Crystal record: Cu12Zn3Sn (P4/mmm)

This crystal was built from Ag12Zn3Sn (P4/mmm) by replacing Ag by Cu.

We optimised the atoms and lattice with plane-wave PBEsol in Quantum ESPRESSO, keeping the symmetry. For comparison we relaxed it with the machine-learned potential PET-OMAD-S.

Computing times, on virtual CPUs of a shared Intel Xeon server
Method | k-points | One run
PBEsol (Quantum ESPRESSO) | 8×8×2 | 10 min on 16 CPUs
r2SCAN (VASP) | 8×8×2 | not given
PET-OMAD-S | n/a | under 1 s on 1 CPU
One run is the wall time to compute the 16-atom cell from scratch, at fixed geometry with those k-points, plus any analysis of its bands, orbitals and charges, which differs between methods.

The density of states is a broadened average over interpolated bands, and can be 20% or more from the value at the Fermi level itself.

data_Cu12Zn3Sn
_symmetry_space_group_name_H-M 'P4/mmm'
_symmetry_Int_Tables_number 123
_cell_length_a 3.695
_cell_length_b 3.695
_cell_length_c 14.432
_cell_angle_alpha 90
_cell_angle_beta 90
_cell_angle_gamma 90
loop_
_atom_site_label
_atom_site_fract_x
_atom_site_fract_y
_atom_site_fract_z
Zn1 0.5 0.5 0
Zn2 0.5 0.5 0.2421
Cu1 0 0 0
Cu2 0 0 0.5
Cu3 0 0 0.2418
Cu4 0 0.5 0.1209
Cu5 0 0.5 0.364
Sn1 0.5 0.5 0.5

Method | Formation energy (eV/atom) | Volume per atom (Å³) | Bulk modulus (GPa) | Density of states within 0.4 eV of E_F (states/eV per atom)
PBEsol | −0.045 | 12.32 | n/a | 0.29
PET-OMAD-S | −0.050 | 12.28 | 132 | n/a

It has no band gap in PBEsol, and the states at the Fermi level are mainly Cu p and Cu d.

At 0 K, PET-OMAD-S finds no imaginary vibration in a supercell of 64 atoms.